Relaxed structures: CaMn2O4

One point defect at a time was put into CaMn2O4: Mn-on-Ca antisite; Mn vacancy (site 1 of 2). The perfect cell has 28 atoms. Its lattice was held, and the atoms relaxed.

CaMn2O4 (C2/c), spin-polarized, relaxed in PBE (VASP):
{"group": "C2/c", "cell": {"a": 8.19, "b": 9.743, "c": 5.797, "beta": 134.88}, "sites": [["Ca", "4e", 0, 0.3747, 0.75], ["Mn", "4a", 0, 0, 0], ["Mn", "4d", 0.25, 0.25, 0.5], ["O", "8f", 0.1327, 0.1778, 0.1045], ["O", "8f", 0.2234, 0.4273, 0.3409]]}

A neutral Mn-on-Ca antisite in CaMn2O4 (C2/c), 28-atom cell, spin-polarized, relaxed in PBE (VASP):
28
Lattice="-2.9064 2.9035 -4.8714 2.9064 -2.9031 -4.8712 -5.7944 -5.7882 0.0004" pbc="T T T"
Mn -3.06 -4.382 -8.531
Mn -2.718 -1.365 -8.549
O -1.043 -0.798 -7.906
O -4.697 -4.97 -7.829
O -2.269 -4.346 -6.774
O -3.374 -1.358 -6.728
Mn -4.413 -5.697 -6.101
Mn -1.414 -0.186 -6.143
O -4.95 -4.047 -5.367
O 0.973 -3.958 -5.388
O -0.801 -1.812 -5.434
O -6.835 -1.786 -5.335
Ca -2.871 -2.936 -4.886
Mn -3.075 -8.4 -4.812
O -4.265 -6.564 -4.367
O -4.439 -0.626 -4.368
O -1.381 -5.105 -4.327
O -1.327 0.48 -4.339
Mn -5.746 -4.246 -3.657
Mn -0.106 -1.491 -3.682
O -1.742 -2.068 -2.969
O -4.086 -3.747 -2.923
Ca -2.854 0.007 -2.494
Ca -3.028 -5.846 -2.387
O -6.518 -4.383 -1.901
O 0.66 -1.486 -1.895
Mn -4.365 -3.012 -1.203
Mn -1.366 -2.7 -1.225

A neutral Mn vacancy (site 1 of 2) in CaMn2O4 (C2/c), 28-atom cell, spin-polarized, relaxed in PBE (VASP):
27
Lattice="-2.9064 2.9035 -4.8714 2.9064 -2.9031 -4.8712 -5.7944 -5.7882 0.0004" pbc="T T T"
O -4.144 -2.904 -8.667
O -1.592 -2.808 -8.519
Mn -2.792 -4.272 -8.174
O -4.038 -5.604 -7.944
O -2.974 -1.291 -6.601
O 0.035 -1.243 -6.354
Mn -1.46 -0.007 -6.327
O -5.899 -4.549 -6.222
Mn -4.344 -5.79 -6.089
O -2.788 -7.032 -5.955
Mn -1.432 -5.786 -5.851
O -2.928 -4.549 -5.824
O -5.739 -1.263 -5.828
O 0.081 -4.501 -5.577
Ca -3.162 -2.626 -4.818
Ca -8.408 -3.063 -4.654
O -1.611 -0.435 -4.448
O -4.649 -5.976 -4.234
Mn -0.101 -1.521 -4.004
Mn 0.007 -4.348 -3.653
O -1.3 -2.985 -3.658
O 1.252 -2.889 -3.511
O -4.188 -2.454 -2.859
Ca -3.186 -5.615 -2.652
Ca -2.637 -0.264 -2.489
O -0.06 -1.627 -1.478
Mn -1.446 -2.896 -1.218
